Relaxed structures: In7GaP6As2

In In7GaP6As2, one In atom in 21 (site 7 of 7) was replaced by Sn or Pb. All runs used one cell of 48 atoms, in which the atoms and the lattice relaxed.

In7GaP6As2 (P3m1), relaxed in r2SCAN:
{"group": "P3m1", "cell": {"a": 4.162, "c": 27.428}, "sites": [["As", "1a", 0, 0, 0.2163], ["As", "1b", "1/3", "2/3", 0.3477], ["Ga", "1a", 0, 0, 0.6275], ["In", "1a", 0, 0, 0.1201], ["In", "1a", 0, 0, 0.3833], ["In", "1a", 0, 0, 0.8704], ["In", "1b", "1/3", "2/3", 0.2518], ["In", "1b", "1/3", "2/3", 0.5081], ["In", "1b", "1/3", "2/3", 0.7455], ["In", "1b", "1/3", "2/3", 0.9953], ["P", "1a", 0, 0, 0.4765], ["P", "1a", 0, 0, 0.7141], ["P", "1a", 0, 0, 0.9638], ["P", "1b", "1/3", "2/3", 0.0887], ["P", "1b", "1/3", "2/3", 0.602], ["P", "1b", "1/3", "2/3", 0.8389]]}

In7GaP6As2 (P3m1), relaxed in PBEsol:
{"group": "P3m1", "cell": {"a": 4.145, "c": 27.301}, "sites": [["As", "1a", 0, 0, 0.216], ["As", "1b", "1/3", "2/3", 0.3479], ["Ga", "1a", 0, 0, 0.6271], ["In", "1a", 0, 0, 0.1197], ["In", "1a", 0, 0, 0.384], ["In", "1a", 0, 0, 0.8702], ["In", "1b", "1/3", "2/3", 0.2519], ["In", "1b", "1/3", "2/3", 0.5087], ["In", "1b", "1/3", "2/3", 0.7454], ["In", "1b", "1/3", "2/3", 0.9949], ["P", "1a", 0, 0, 0.477], ["P", "1a", 0, 0, 0.7141], ["P", "1a", 0, 0, 0.9636], ["P", "1b", "1/3", "2/3", 0.0884], ["P", "1b", "1/3", "2/3", 0.6024], ["P", "1b", "1/3", "2/3", 0.8388]]}

In7GaP6As2 (P3m1), relaxed in r2SCAN+rVV10+SOC:
{"group": "P3m1", "cell": {"a": 4.144, "c": 27.334}, "sites": [["As", "1a", 0, 0, 0.2162], ["As", "1b", "1/3", "2/3", 0.3477], ["Ga", "1a", 0, 0, 0.6274], ["In", "1a", 0, 0, 0.1202], ["In", "1a", 0, 0, 0.3834], ["In", "1a", 0, 0, 0.8705], ["In", "1b", "1/3", "2/3", 0.2518], ["In", "1b", "1/3", "2/3", 0.5082], ["In", "1b", "1/3", "2/3", 0.7456], ["In", "1b", "1/3", "2/3", 0.9954], ["P", "1a", 0, 0, 0.4765], ["P", "1a", 0, 0, 0.714], ["P", "1a", 0, 0, 0.9638], ["P", "1b", "1/3", "2/3", 0.0887], ["P", "1b", "1/3", "2/3", 0.602], ["P", "1b", "1/3", "2/3", 0.8389]]}

In7GaP6As2 (P3m1), relaxed in HSE06:
{"group": "P3m1", "cell": {"a": 4.163, "c": 27.402}, "sites": [["As", "1a", 0, 0, 0.2162], ["As", "1b", "1/3", "2/3", 0.3478], ["Ga", "1a", 0, 0, 0.6274], ["In", "1a", 0, 0, 0.1199], ["In", "1a", 0, 0, 0.3833], ["In", "1a", 0, 0, 0.8704], ["In", "1b", "1/3", "2/3", 0.2517], ["In", "1b", "1/3", "2/3", 0.508], ["In", "1b", "1/3", "2/3", 0.7456], ["In", "1b", "1/3", "2/3", 0.9952], ["P", "1a", 0, 0, 0.4766], ["P", "1a", 0, 0, 0.7144], ["P", "1a", 0, 0, 0.9638], ["P", "1b", "1/3", "2/3", 0.0887], ["P", "1b", "1/3", "2/3", 0.6018], ["P", "1b", "1/3", "2/3", 0.839]]}

Sn substituting for In (site 7 of 7) in In7GaP6As2 (P3m1), 1 in 21, relaxed in r2SCAN:
{"group": "P31m", "cell": {"a": 7.237, "c": 27.357}, "sites": [["As", "1a", 0, 0, 0.6518], ["As", "2b", "1/3", "2/3", 0.6517], ["As", "3c", 0, 0.3335, 0.7835], ["Ga", "3c", 0, 0.3345, 0.3742], ["In", "1a", 0, 0, 0.0044], ["In", "1a", 0, 0, 0.4914], ["In", "1a", 0, 0, 0.7482], ["In", "2b", "1/3", "2/3", 0.005], ["In", "2b", "1/3", "2/3", 0.2539], ["In", "2b", "1/3", "2/3", 0.4916], ["In", "2b", "1/3", "2/3", 0.748], ["In", "3c", 0, 0.3332, 0.6164], ["In", "3c", 0, 0.3337, 0.8799], ["In", "3c", 0, 0.3341, 0.1298], ["P", "1a", 0, 0, 0.1623], ["P", "1a", 0, 0, 0.397], ["P", "1a", 0, 0, 0.911], ["P", "2b", "1/3", "2/3", 0.1608], ["P", "2b", "1/3", "2/3", 0.3972], ["P", "2b", "1/3", "2/3", 0.9115], ["P", "3c", 0, 0.3325, 0.0364], ["P", "3c", 0, 0.3332, 0.5227], ["P", "3c", 0, 0.3371, 0.2863], ["Sn", "1a", 0, 0, 0.2568]]}

Sn substituting for In (site 7 of 7) in In7GaP6As2 (P3m1), 1 in 21, relaxed in PBEsol:
{"group": "P31m", "cell": {"a": 7.205, "c": 27.217}, "sites": [["As", "1a", 0, 0, 0.6517], ["As", "2b", "1/3", "2/3", 0.6516], ["As", "3c", 0, 0.3335, 0.7836], ["Ga", "3c", 0, 0.3345, 0.3745], ["In", "1a", 0, 0, 0.0046], ["In", "1a", 0, 0, 0.4912], ["In", "1a", 0, 0, 0.7482], ["In", "2b", "1/3", "2/3", 0.0052], ["In", "2b", "1/3", "2/3", 0.2538], ["In", "2b", "1/3", "2/3", 0.4915], ["In", "2b", "1/3", "2/3", 0.748], ["In", "3c", 0, 0.3332, 0.6161], ["In", "3c", 0, 0.3337, 0.8802], ["In", "3c", 0, 0.3339, 0.1299], ["P", "1a", 0, 0, 0.1622], ["P", "1a", 0, 0, 0.3967], ["P", "1a", 0, 0, 0.9111], ["P", "2b", "1/3", "2/3", 0.1607], ["P", "2b", "1/3", "2/3", 0.397], ["P", "2b", "1/3", "2/3", 0.9116], ["P", "3c", 0, 0.3324, 0.0365], ["P", "3c", 0, 0.3332, 0.5224], ["P", "3c", 0, 0.3375, 0.2864], ["Sn", "1a", 0, 0, 0.2569]]}

Sn substituting for In (site 7 of 7) in In7GaP6As2 (P3m1), 1 in 21, relaxed in r2SCAN+rVV10+SOC:
{"group": "P31m", "cell": {"a": 7.205, "c": 27.256}, "sites": [["As", "1a", 0, 0, 0.3481], ["As", "2b", "1/3", "2/3", 0.3482], ["As", "3c", 0, 0.6665, 0.2165], ["Ga", "3c", 0, 0.6655, 0.6256], ["In", "1a", 0, 0, 0.2519], ["In", "1a", 0, 0, 0.5087], ["In", "1a", 0, 0, 0.9957], ["In", "2b", "1/3", "2/3", 0.252], ["In", "2b", "1/3", "2/3", 0.5084], ["In", "2b", "1/3", "2/3", 0.7461], ["In", "2b", "1/3", "2/3", 0.995], ["In", "3c", 0, 0.666, 0.8702], ["In", "3c", 0, 0.6663, 0.1202], ["In", "3c", 0, 0.6668, 0.3837], ["P", "1a", 0, 0, 0.089], ["P", "1a", 0, 0, 0.6031], ["P", "1a", 0, 0, 0.8376], ["P", "2b", "1/3", "2/3", 0.0885], ["P", "2b", "1/3", "2/3", 0.6028], ["P", "2b", "1/3", "2/3", 0.8392], ["P", "3c", 0, 0.663, 0.7136], ["P", "3c", 0, 0.6668, 0.4773], ["P", "3c", 0, 0.6676, 0.9636], ["Sn", "1a", 0, 0, 0.7432]]}

Sn substituting for In (site 7 of 7) in In7GaP6As2 (P3m1), 1 in 21, relaxed in HSE06:
{"group": "P31m", "cell": {"a": 7.232, "c": 27.33}, "sites": [["As", "1a", 0, 0, 0.6518], ["As", "2b", "1/3", "2/3", 0.6516], ["As", "3c", 0, 0.3335, 0.7835], ["Ga", "3c", 0, 0.3346, 0.3742], ["In", "1a", 0, 0, 0.0046], ["In", "1a", 0, 0, 0.4912], ["In", "1a", 0, 0, 0.7482], ["In", "2b", "1/3", "2/3", 0.005], ["In", "2b", "1/3", "2/3", 0.2541], ["In", "2b", "1/3", "2/3", 0.4916], ["In", "2b", "1/3", "2/3", 0.748], ["In", "3c", 0, 0.3332, 0.6162], ["In", "3c", 0, 0.3336, 0.88], ["In", "3c", 0, 0.334, 0.1298], ["P", "1a", 0, 0, 0.1623], ["P", "1a", 0, 0, 0.3969], ["P", "1a", 0, 0, 0.9111], ["P", "2b", "1/3", "2/3", 0.1608], ["P", "2b", "1/3", "2/3", 0.3973], ["P", "2b", "1/3", "2/3", 0.9114], ["P", "3c", 0, 0.3326, 0.0364], ["P", "3c", 0, 0.3331, 0.5227], ["P", "3c", 0, 0.3375, 0.2863], ["Sn", "1a", 0, 0, 0.257]]}

Pb substituting for In (site 7 of 7) in In7GaP6As2 (P3m1), 1 in 21, relaxed in r2SCAN:
{"group": "P31m", "cell": {"a": 7.242, "c": 27.451}, "sites": [["As", "1a", 0, 0, 0.3477], ["As", "2b", "1/3", "2/3", 0.348], ["As", "3c", 0, 0.6666, 0.2167], ["Ga", "3c", 0, 0.663, 0.625], ["In", "1a", 0, 0, 0.2518], ["In", "1a", 0, 0, 0.5084], ["In", "1a", 0, 0, 0.9957], ["In", "2b", "1/3", "2/3", 0.252], ["In", "2b", "1/3", "2/3", 0.5071], ["In", "2b", "1/3", "2/3", 0.7462], ["In", "2b", "1/3", "2/3", 0.9963], ["In", "3c", 0, 0.6646, 0.8716], ["In", "3c", 0, 0.6669, 0.1206], ["In", "3c", 0, 0.6672, 0.3831], ["P", "1a", 0, 0, 0.0892], ["P", "1a", 0, 0, 0.6026], ["P", "1a", 0, 0, 0.842], ["P", "2b", "1/3", "2/3", 0.0896], ["P", "2b", "1/3", "2/3", 0.6008], ["P", "2b", "1/3", "2/3", 0.8394], ["P", "3c", 0, 0.6497, 0.7121], ["P", "3c", 0, 0.6659, 0.9648], ["P", "3c", 0, 0.6676, 0.4763], ["Pb", "1a", 0, 0, 0.7434]]}

Pb substituting for In (site 7 of 7) in In7GaP6As2 (P3m1), 1 in 21, relaxed in PBEsol:
{"group": "P31m", "cell": {"a": 7.209, "c": 27.313}, "sites": [["As", "1a", 0, 0, 0.3478], ["As", "2b", "1/3", "2/3", 0.3481], ["As", "3c", 0, 0.6665, 0.2166], ["Ga", "3c", 0, 0.6634, 0.6248], ["In", "1a", 0, 0, 0.2518], ["In", "1a", 0, 0, 0.5085], ["In", "1a", 0, 0, 0.9956], ["In", "2b", "1/3", "2/3", 0.252], ["In", "2b", "1/3", "2/3", 0.5073], ["In", "2b", "1/3", "2/3", 0.7463], ["In", "2b", "1/3", "2/3", 0.9961], ["In", "3c", 0, 0.6648, 0.8715], ["In", "3c", 0, 0.6669, 0.1204], ["In", "3c", 0, 0.6672, 0.3834], ["P", "1a", 0, 0, 0.089], ["P", "1a", 0, 0, 0.6028], ["P", "1a", 0, 0, 0.8415], ["P", "2b", "1/3", "2/3", 0.0893], ["P", "2b", "1/3", "2/3", 0.6011], ["P", "2b", "1/3", "2/3", 0.8395], ["P", "3c", 0, 0.6504, 0.7121], ["P", "3c", 0, 0.6661, 0.9647], ["P", "3c", 0, 0.6675, 0.4767], ["Pb", "1a", 0, 0, 0.7432]]}

Pb substituting for In (site 7 of 7) in In7GaP6As2 (P3m1), 1 in 21, relaxed in r2SCAN+rVV10+SOC:
{"group": "P31m", "cell": {"a": 7.209, "c": 27.348}, "sites": [["As", "1a", 0, 0, 0.6524], ["As", "2b", "1/3", "2/3", 0.6521], ["As", "3c", 0, 0.3335, 0.7833], ["Ga", "3c", 0, 0.3366, 0.3751], ["In", "1a", 0, 0, 0.0042], ["In", "1a", 0, 0, 0.4915], ["In", "1a", 0, 0, 0.7482], ["In", "2b", "1/3", "2/3", 0.0037], ["In", "2b", "1/3", "2/3", 0.2538], ["In", "2b", "1/3", "2/3", 0.4928], ["In", "2b", "1/3", "2/3", 0.7479], ["In", "3c", 0, 0.3328, 0.6168], ["In", "3c", 0, 0.3331, 0.8793], ["In", "3c", 0, 0.3353, 0.1285], ["P", "1a", 0, 0, 0.1584], ["P", "1a", 0, 0, 0.3973], ["P", "1a", 0, 0, 0.9108], ["P", "2b", "1/3", "2/3", 0.1606], ["P", "2b", "1/3", "2/3", 0.3991], ["P", "2b", "1/3", "2/3", 0.9105], ["P", "3c", 0, 0.3324, 0.5236], ["P", "3c", 0, 0.3339, 0.0353], ["P", "3c", 0, 0.3493, 0.2879], ["Pb", "1a", 0, 0, 0.2566]]}

Pb substituting for In (site 7 of 7) in In7GaP6As2 (P3m1), 1 in 21, relaxed in HSE06:
{"group": "P31m", "cell": {"a": 7.239, "c": 27.425}, "sites": [["As", "1a", 0, 0, 0.3477], ["As", "2b", "1/3", "2/3", 0.348], ["As", "3c", 0, 0.6666, 0.2167], ["Ga", "3c", 0, 0.6629, 0.6251], ["In", "1a", 0, 0, 0.2517], ["In", "1a", 0, 0, 0.5083], ["In", "1a", 0, 0, 0.9956], ["In", "2b", "1/3", "2/3", 0.2519], ["In", "2b", "1/3", "2/3", 0.5069], ["In", "2b", "1/3", "2/3", 0.7463], ["In", "2b", "1/3", "2/3", 0.9963], ["In", "3c", 0, 0.6648, 0.8716], ["In", "3c", 0, 0.667, 0.1204], ["In", "3c", 0, 0.6671, 0.3831], ["P", "1a", 0, 0, 0.0891], ["P", "1a", 0, 0, 0.6025], ["P", "1a", 0, 0, 0.8421], ["P", "2b", "1/3", "2/3", 0.0896], ["P", "2b", "1/3", "2/3", 0.6007], ["P", "2b", "1/3", "2/3", 0.8396], ["P", "3c", 0, 0.6503, 0.7123], ["P", "3c", 0, 0.6658, 0.9649], ["P", "3c", 0, 0.6675, 0.4763], ["Pb", "1a", 0, 0, 0.7435]]}
